Relaxed structures: SnSSe

A uniaxial stress strained SnSSe along [001]. Positive strain is tensile. Indices refer to the conventional cell of the ordered crystal (P2/m). On the hexagonal axes of the simpler crystal in which S and Se aren't told apart, [001] is of the type <10-10>. The atoms and the rest of the lattice relaxed, so that the only stress is the imposed one.

SnSSe (P2/m), relaxed in PBE+D3(BJ):
{"group": "P2/m", "cell": {"a": 5.929, "b": 3.757, "c": 6.491, "beta": 90.62}, "sites": [["S", "2m", 0.2448, 0, 0.6693], ["Se", "2n", 0.2736, 0.5, 0.1694], ["Sn", "1a", 0, 0, 0], ["Sn", "1f", 0, 0.5, 0.5]]}

SnSSe (P2/m), +1% uniaxial strain along [001], relaxed in PBE+D3(BJ):
{"group": "P2/m", "cell": {"a": 5.903, "b": 3.75, "c": 6.556, "beta": 90.51}, "sites": [["S", "2m", 0.2449, 0, 0.6692], ["Se", "2n", 0.2739, 0.5, 0.1693], ["Sn", "1a", 0, 0, 0], ["Sn", "1f", 0, 0.5, 0.5]]}

SnSSe (P2/m), +2% uniaxial strain along [001], relaxed in PBE+D3(BJ):
{"group": "P2/m", "cell": {"a": 5.876, "b": 3.743, "c": 6.621, "beta": 90.42}, "sites": [["S", "2m", 0.2451, 0, 0.669], ["Se", "2n", 0.2743, 0.5, 0.1692], ["Sn", "1a", 0, 0, 0], ["Sn", "1f", 0, 0.5, 0.5]]}

SnSSe (P2/m), +3% uniaxial strain along [001], relaxed in PBE+D3(BJ):
{"group": "P2/m", "cell": {"a": 5.847, "b": 3.737, "c": 6.686, "beta": 90.38}, "sites": [["S", "2m", 0.2454, 0, 0.6688], ["Se", "2n", 0.2748, 0.5, 0.1692], ["Sn", "1a", 0, 0, 0], ["Sn", "1f", 0, 0.5, 0.5]]}

SnSSe (P2/m), +3% uniaxial strain along [001], other dimensions held, relaxed in PBE+D3(BJ):
{"group": "P2/m", "cell": {"a": 5.929, "b": 3.757, "c": 6.686, "beta": 90.64}, "sites": [["S", "2m", 0.2417, 0, 0.6696], ["Se", "2n", 0.271, 0.5, 0.1697], ["Sn", "1a", 0, 0, 0], ["Sn", "1f", 0, 0.5, 0.5]]}
